Relaxed structures: SnSi3

Biaxial strain was applied to SnSi3 in the (001) plane. Positive strain is tensile. The atoms and the rest of the lattice relaxed, so that the only stress is the imposed one.

SnSi3 (Cmcm), relaxed in r2SCAN (our DFT code):
{"group": "Cmcm", "cell": {"a": 8.153, "b": 11.52, "c": 3.987}, "sites": [["Si", "4c", 0, 0.4368, 0.25], ["Si", "8g", 0.2373, 0.3071, 0.25], ["Sn", "4c", 0, 0.0775, 0.75]]}

SnSi3 (Cmcm), relaxed in SG4 (VASP):
{"group": "Cmcm", "cell": {"a": 8.156, "b": 11.503, "c": 3.885}, "sites": [["Si", "4c", 0, 0.4367, 0.75], ["Si", "8g", 0.2337, 0.3073, 0.75], ["Sn", "4c", 0, 0.0821, 0.25]]}

SnSi3 (Cmcm), relaxed in LDA (CP2K):
{"group": "Cmcm", "cell": {"a": 8.037, "b": 11.37, "c": 3.932}, "sites": [["Si", "4c", 0, 0.4369, 0.25], ["Si", "8g", 0.2376, 0.3074, 0.25], ["Sn", "4c", 0, 0.0766, 0.75]]}

SnSi3 (Cmcm), -1% biaxial strain in the (001) plane, relaxed in r2SCAN (our DFT code):
{"group": "Cmcm", "cell": {"a": 8.071, "b": 11.406, "c": 4.017}, "sites": [["Si", "4c", 0, 0.4372, 0.25], ["Si", "8g", 0.2372, 0.3066, 0.25], ["Sn", "4c", 0, 0.0765, 0.75]]}

SnSi3 (Cmcm), -1% biaxial strain in the (001) plane, relaxed in PBEsol (our DFT code):
{"group": "Cmcm", "cell": {"a": 8.071, "b": 11.42, "c": 3.962}, "sites": [["Si", "4c", 0, 0.4372, 0.25], ["Si", "8g", 0.2353, 0.3066, 0.25], ["Sn", "4c", 0, 0.0789, 0.75]]}

SnSi3 (Cmcm), -1% biaxial strain in the (001) plane, relaxed in SG4 (VASP):
{"group": "Cmcm", "cell": {"a": 8.075, "b": 11.389, "c": 3.923}, "sites": [["Si", "4c", 0, 0.4372, 0.75], ["Si", "8g", 0.2339, 0.3067, 0.75], ["Sn", "4c", 0, 0.0808, 0.25]]}

SnSi3 (Cmcm), -1% biaxial strain in the (001) plane, relaxed in LDA (CP2K):
{"group": "Cmcm", "cell": {"a": 7.957, "b": 11.258, "c": 3.965}, "sites": [["Si", "4c", 0, 0.4374, 0.75], ["Si", "8g", 0.2376, 0.3068, 0.75], ["Sn", "4c", 0, 0.0755, 0.25]]}

SnSi3 (Cmcm), -2% biaxial strain in the (001) plane, relaxed in r2SCAN (our DFT code):
{"group": "Cmcm", "cell": {"a": 7.989, "b": 11.291, "c": 4.048}, "sites": [["Si", "4c", 0, 0.4377, 0.75], ["Si", "8g", 0.2369, 0.3059, 0.75], ["Sn", "4c", 0, 0.0758, 0.25]]}

SnSi3 (Cmcm), -2% biaxial strain in the (001) plane, relaxed in PBEsol (our DFT code):
{"group": "Cmcm", "cell": {"a": 7.989, "b": 11.305, "c": 4.008}, "sites": [["Si", "4c", 0, 0.4379, 0.75], ["Si", "8g", 0.2355, 0.3059, 0.75], ["Sn", "4c", 0, 0.0774, 0.25]]}

SnSi3 (Cmcm), -2% biaxial strain in the (001) plane, relaxed in SG4 (VASP):
{"group": "Cmcm", "cell": {"a": 7.993, "b": 11.274, "c": 3.966}, "sites": [["Si", "4c", 0, 0.4378, 0.75], ["Si", "8g", 0.234, 0.3059, 0.75], ["Sn", "4c", 0, 0.0795, 0.25]]}

SnSi3 (Cmcm), -2% biaxial strain in the (001) plane, relaxed in LDA (CP2K):
{"group": "Cmcm", "cell": {"a": 7.876, "b": 11.144, "c": 3.998}, "sites": [["Si", "4c", 0, 0.438, 0.25], ["Si", "8g", 0.2375, 0.3061, 0.25], ["Sn", "4c", 0, 0.0745, 0.75]]}

SnSi3 (Cmcm), -3% biaxial strain in the (001) plane, relaxed in r2SCAN (our DFT code):
{"group": "Cmcm", "cell": {"a": 7.908, "b": 11.176, "c": 4.075}, "sites": [["Si", "4c", 0, 0.4384, 0.25], ["Si", "8g", 0.2363, 0.3051, 0.25], ["Sn", "4c", 0, 0.0751, 0.75]]}

SnSi3 (Cmcm), -3% biaxial strain in the (001) plane, relaxed in PBEsol (our DFT code):
{"group": "Cmcm", "cell": {"a": 7.908, "b": 11.189, "c": 4.054}, "sites": [["Si", "4c", 0, 0.4386, 0.25], ["Si", "8g", 0.2353, 0.3049, 0.25], ["Sn", "4c", 0, 0.076, 0.75]]}

SnSi3 (Cmcm), -3% biaxial strain in the (001) plane, relaxed in SG4 (VASP):
{"group": "Cmcm", "cell": {"a": 7.912, "b": 11.159, "c": 4.024}, "sites": [["Si", "4c", 0, 0.4387, 0.25], ["Si", "8g", 0.2341, 0.3048, 0.25], ["Sn", "4c", 0, 0.0776, 0.75]]}

SnSi3 (Cmcm), -3% biaxial strain in the (001) plane, relaxed in LDA (CP2K):
{"group": "Cmcm", "cell": {"a": 7.796, "b": 11.03, "c": 4.032}, "sites": [["Si", "4c", 0, 0.4387, 0.25], ["Si", "8g", 0.237, 0.3052, 0.25], ["Sn", "4c", 0, 0.0736, 0.75]]}

SnSi3 (Cmcm), -3% biaxial strain in the (001) plane, other dimensions held, relaxed in r2SCAN (our DFT code):
{"group": "Cmcm", "cell": {"a": 7.908, "b": 11.176, "c": 3.987}, "sites": [["Si", "4c", 0, 0.438, 0.25], ["Si", "8g", 0.2359, 0.3058, 0.25], ["Sn", "4c", 0, 0.0767, 0.75]]}

SnSi3 (Cmcm), -3% biaxial strain in the (001) plane, other dimensions held, relaxed in PBEsol (our DFT code):
{"group": "Cmcm", "cell": {"a": 7.908, "b": 11.189, "c": 3.928}, "sites": [["Si", "4c", 0, 0.4381, 0.25], ["Si", "8g", 0.2337, 0.3059, 0.25], ["Sn", "4c", 0, 0.0792, 0.75]]}

SnSi3 (Cmcm), -3% biaxial strain in the (001) plane, other dimensions held, relaxed in SG4 (VASP):
{"group": "Cmcm", "cell": {"a": 7.912, "b": 11.159, "c": 3.884}, "sites": [["Si", "4c", 0, 0.4381, 0.25], ["Si", "8g", 0.232, 0.306, 0.25], ["Sn", "4c", 0, 0.0814, 0.75]]}

SnSi3 (Cmcm), -3% biaxial strain in the (001) plane, other dimensions held, relaxed in LDA (CP2K):
{"group": "Cmcm", "cell": {"a": 7.796, "b": 11.03, "c": 3.931}, "sites": [["Si", "4c", 0, 0.4382, 0.25], ["Si", "8g", 0.2363, 0.3061, 0.25], ["Sn", "4c", 0, 0.0756, 0.75]]}
